Trigonal Sc5SeO4 from first principles

Sc5SeO4 was built from Sc5SeS4 (R-3m) by replacing S by O.

The geometry is from r2SCAN (500 eV cutoff) under symmetry constraints. Values from the hybrid HSE06, PBEsol and the machine-learned potential MACE-MPA-0 follow a separate relaxation.

Computing times, on virtual CPUs of a shared Intel Xeon server
Method | k-points | One run
r2SCAN | 10×10×10 | 2.7 min on 1 CPU
PBEsol | 10×10×10 | 94 s on 1 CPU
r2SCAN+D3(BJ)-ATM | 10×10×10 | 2 min on 1 CPU
HSE06 | 10×10×10 | 79 s on 16 CPUs
MACE-MPA-0 | n/a | under 1 s on 1 CPU
One run is the wall time to compute the 10-atom cell from scratch, at fixed geometry with those k-points, plus any analysis of its bands, orbitals and charges, which differs between methods.

HSE06 tends to make a metal's bands too wide and its moments too large, so a GGA is often nearer to measurement. The density of states is a broadened average over interpolated bands, and can be 20% or more from the value at the Fermi level itself.

data_Sc5SeO4
_symmetry_space_group_name_H-M 'R-3m'
_symmetry_Int_Tables_number 166
_cell_length_a 3.266
_cell_length_b 3.266
_cell_length_c 41.038
_cell_angle_alpha 90
_cell_angle_beta 90
_cell_angle_gamma 120
loop_
_atom_site_label
_atom_site_fract_x
_atom_site_fract_y
_atom_site_fract_z
O1 0 0 0.0896
O2 0 0 0.3029
Sc1 0 0 0
Sc2 0 0 0.2126
Sc3 0 0 0.3949
Se1 0 0 0.5

At 0 K, PBEsol finds no imaginary vibration at the zone centre, though MACE-MPA-0 finds it unstable, with imaginary vibration in a supercell of 40 atoms (down to 96i cm⁻¹).

Property | r2SCAN | HSE06 | PBEsol | MACE-MPA-0
Formation energy (eV/atom) | −2.756 | −2.581 | −2.674 | −2.669
Volume per atom (Å³) | 12.64 | 12.54 | 12.31 | 12.84
Bulk modulus (GPa) | 155 | n/a | 159 | 169
Density of states at E_F (states/eV per atom) | 0.49 | 0.39 | 0.48 | n/a
Shear modulus (GPa) | 89 | n/a | 90 | 90
Debye temperature from elasticity (K) | 609 | n/a | 612 | 616
Highest phonon at Γ (cm⁻¹) | n/a | n/a | 438 | 359

It has no band gap in r2SCAN, and the states at the Fermi level are mainly Sc d. It has none in HSE06 either.